Ga2TaNbO8 (Cmmm)

This crystal was built from Ga2TaSbO8 (Cmmm) by replacing Sb by Nb.

We optimised the atoms and lattice with plane-wave r2SCAN, keeping the symmetry. We then ran the hybrid HSE06 on the result. For comparison we relaxed it with PBEsol.

Computing times, on virtual CPUs of a shared AMD EPYC server
Method | k-points | One run
r2SCAN | 6×6×4 | 33 s on 1 CPU
PBEsol | 6×6×4 | 24 s on 1 CPU
r2SCAN (second run) | 6×6×4 | 35 s on 1 CPU
HSE06 | 3×3×2 | 31 s on 1 CPU
LC-ωPBE | 3×3×2 | 38 s on 1 CPU
One run is the wall time to compute the 12-atom cell from scratch, at fixed geometry with those k-points, plus any analysis of its bands, orbitals and charges, which differs between methods.

The crystal is orthorhombic (Cmmm). Its primitive cell in POSCAR format:
Ga2TaNbO8
1.0
3.2367 -3.3331 0
3.2367 3.3331 0
0 0 6.0506
O Ga Nb Ta
8 2 1 1
Direct
0.1956 0.1956 0
0.8044 0.8044 0
0.1958 0.1958 0.5
0.8042 0.8042 0.5
0.694 0.306 0.2494
0.306 0.694 0.7506
0.306 0.694 0.2494
0.694 0.306 0.7506
0 0 0.2496
0 0 0.7504
0.5 0.5 0.5
0.5 0.5 0

Ta has 6 O at 1.97 to 1.99 Å; Nb has 6 O at 1.97 to 1.99 Å; Ga has 6 O at 1.97 to 2.04 Å.

At 0 K, r2SCAN finds it unstable, with imaginary vibration at the zone centre (down to 30i cm⁻¹).

Band gap (eV): r2SCAN gives 2.23, HSE06 gives 3.30, PBEsol gives 1.75
Formation energy (eV/atom): r2SCAN gives −2.593, PBEsol gives −2.419
Volume per atom (Å³): r2SCAN gives 10.88, PBEsol gives 10.90
Bulk modulus (GPa): PBEsol gives 203
Harmonic-mean electron mass (m_e): r2SCAN gives 0.697, PBEsol gives 0.619
Harmonic-mean hole mass (m_e): r2SCAN gives 1.74, PBEsol gives 1.76

In r2SCAN the gap is direct; the valence edge is mainly O p; the conduction edge is mainly Nb d and Ta d. LC-ωPBE typically makes a semiconductor's gap 4.5 eV too wide. The hybrid LC-ωPBE in a DFT program disagrees on the band gap, giving 8.87 eV.